Computed properties of Zr2SiGe (Pmc21)

Zr2SiGe was derived from ZrSi (Pnma) by making a 1 + 1 superlattice of Si and Ge (010) planes.

How was it computed?
VASP relaxed the cell in r2SCAN, with PBE PAW potentials (Si, Ge_d, Zr_sv), a 500 eV cutoff, Gaussian smearing of 0.1 eV. A copy was also relaxed with PBEsol (VASP) and the machine-learned potential PET-MAD-S 1.6.

Computing times, on virtual CPUs of a shared Intel Xeon server
Method | k-points | One run
r2SCAN (VASP) | 10×7×6 | not given
r2SCAN (GPAW) | 10×7×6 | 4 min on 8 CPUs
PBEsol (VASP) | 10×7×6 | not given
MS-PBEl (VASP) | 10×7×6 | not given
SCAN (VASP) | 10×7×6 | not given
PET-MAD-S 1.6 | n/a | under 1 s on 1 CPU
One run is the wall time to compute the 8-atom cell from scratch, at fixed geometry with those k-points, plus any analysis of its bands, orbitals and charges, which differs between methods.

The density of states is a broadened average over interpolated bands, and can be 20% or more from the value at the Fermi level itself. The k-mesh alone can make changes of about 3% in the density of states, so its trend here is hardly resolved.

Where are the atoms?
The crystal is orthorhombic, Pmc21 (No. 26), with a = 3.847 Å, b = 5.362 Å, c = 7.058 Å. Its sites are Ge 2a (0, 0.106, 0.956); Si 2b (1/2, 0.395, 0.046); Zr 2a (0, 0.380, 0.323), 2b (1/2, 0.126, 0.676).

What is known of its stability?
At 0 K, PET-MAD-S 1.6 finds no imaginary vibration in a supercell of 32 atoms.

What does the calculation predict?
Property | r2SCAN | PBEsol | PET-MAD-S 1.6
Formation energy (eV/atom) | −0.923 | −0.956 | −0.925
Volume per atom (Å³) | 18.20 | 17.81 | 18.25
Bulk modulus (GPa) | n/a | n/a | 122
Density of states within 0.4 eV of E_F (states/eV per atom) | 0.28 | 0.30 | n/a

It has no band gap in r2SCAN, and the states at the Fermi level are mainly Zr d.